Relaxed structures: TiWGe2Si2

Films of TiWGe2Si2 with (100) faces were cut to different thicknesses. Each has the bulk's composition, and bare surfaces. Indices refer to the conventional cell of the ordered crystal (C2). The in-plane lattice was held at the bulk's, and all atoms relaxed.

The (100) surface of TiWGe2Si2 (C2), 4.2 Å film, relaxed in PBEsol (VASP):
12
Lattice="4.9208 0 0 0 8.4197 0 0 0 15.082" pbc="T T F"
Si 1.514 2.543 6.211
Si 4.174 3.802 6.231
Ge 3.457 0.52 6.421
Ge 1.104 5.795 6.398
Ti 1.008 8.354 6.947
W 3.55 6.349 6.958
W 4.786 2.14 8.124
Ti 2.407 4.144 8.135
Ge 2.311 1.585 8.684
Ge 4.879 4.73 8.661
Si 1.902 6.753 8.871
Si 4.162 8.012 8.851

The (100) surface of TiWGe2Si2 (C2), 6.2 Å film, relaxed in PBEsol (VASP):
18
Lattice="4.9208 0 0 0 8.4197 0 0 0 17.1641" pbc="T T F"
Ge 3.59 0.616 6.294
Ge 1.156 5.691 6.277
Si 1.148 2.667 6.41
Si 3.695 3.634 6.456
Ti 1.105 8.355 6.512
W 3.582 6.322 6.678
Ge 2.277 1.341 8.582
W 4.737 2.231 8.582
Ti 2.277 4.133 8.582
Ge 4.737 4.979 8.582
Si 2.277 7.106 8.582
Si 4.737 7.732 8.582
W 0.971 6.322 10.486
Si 0.859 3.634 10.709
Ti 3.449 8.355 10.652
Si 3.405 2.667 10.754
Ge 0.963 0.616 10.871
Ge 3.398 5.691 10.887

The (100) surface of TiWGe2Si2 (C2), 8.3 Å film, relaxed in PBEsol (VASP):
24
Lattice="4.9208 0 0 0 8.4197 0 0 0 19.2461" pbc="T T F"
Ge 3.532 0.561 6.273
Ge 1.075 5.697 6.282
Si 1.193 2.709 6.364
Si 3.746 3.629 6.379
Ti 1.042 8.355 6.603
W 3.504 6.317 6.761
Ti 2.29 4.196 8.438
Ge 2.288 1.33 8.486
W 4.719 2.151 8.488
Ge 4.773 4.959 8.559
Si 2.141 7.12 8.643
Si 4.611 7.703 8.632
Si 3.551 2.91 10.604
Si 1.081 3.493 10.614
Ge 0.919 0.749 10.687
Ge 3.404 5.539 10.76
W 0.973 6.361 10.758
Ti 3.402 8.406 10.808
W 2.188 2.108 12.485
Ti 4.65 4.145 12.643
Si 4.499 6.919 12.882
Si 1.946 7.839 12.867
Ge 4.617 1.487 12.964
Ge 2.16 4.771 12.974
